Computed properties of UCo4In (F-43m)

UCo4In was built from UNi4Sn (F-43m) by replacing Ni by Co, then replacing Sn by In.

PBEsol: plane-wave DFT (our DFT code), gave the structure
PET-OMat-S: machine-learned potential, relaxed for itself

Computing times, on virtual CPUs of a shared AMD EPYC server
Method | k-points | One run
PBEsol (our DFT code) | 9×9×9 | 1.9 min on 1 CPU
r2SCAN (VASP) | 9×9×9 | not given
MGGAC (VASP) | 9×9×9 | not given
PET-OMat-S | n/a | under 1 s on 1 CPU
One run is the wall time to compute the 6-atom cell from scratch, at fixed geometry with those k-points, plus any analysis of its bands, orbitals and charges, which differs between methods.

In compounds of U, Np and Pu the orbital moment opposes the spin and is usually the larger, so a spin moment doesn't compare with a measured moment. Several 5f metals to which DFT gives moments, such as δ-Pu and UAl2, really have no magnetic order. Spin-orbit coupling is strong in a 5f shell, and a method leaves it out unless its name or settings say otherwise. PBEsol: Without a Hubbard U, the 5f levels lie too near the Fermi level, and PBEsol's volumes for magnetic 5f compounds are typically 4 to 5% below the measured ones. The spins were started parallel, and another order may lie lower.

Formation energy (eV/atom): PBEsol gives −0.079, PET-OMat-S gives −0.093
Spin moment per atom (μB): PBEsol gives 0.08
Volume per atom (Å³): PBEsol gives 13.45, PET-OMat-S gives 14.02
Bulk modulus (GPa): PET-OMat-S gives 158

It has no band gap in PBEsol, and the states at the Fermi level are mainly Co d and U f. In VASP, PBEsol gives a spin moment per atom of 0.00 μB. The hybrid HISS in our DFT code has no result, as its electronic state failed the program's own checks. The hybrid HSE06 in our DFT code has no result, as its electronic state failed the program's own checks.

At 0 K, PET-OMat-S finds no imaginary vibration in a supercell of 48 atoms.

The crystal is cubic (F-43m). Its primitive cell in POSCAR format:
UCo4In
1.0
0 0 -4.8511
0 4.2011 -2.4255
3.9609 1.4004 -2.4255
Co In U
4 1 1
Direct
0.6235 0.1294 0.6235
0.6235 0.6235 0.6235
0.1294 0.6235 0.6235
0.6235 0.6235 0.1294
0.25 0.25 0.25
0 0 0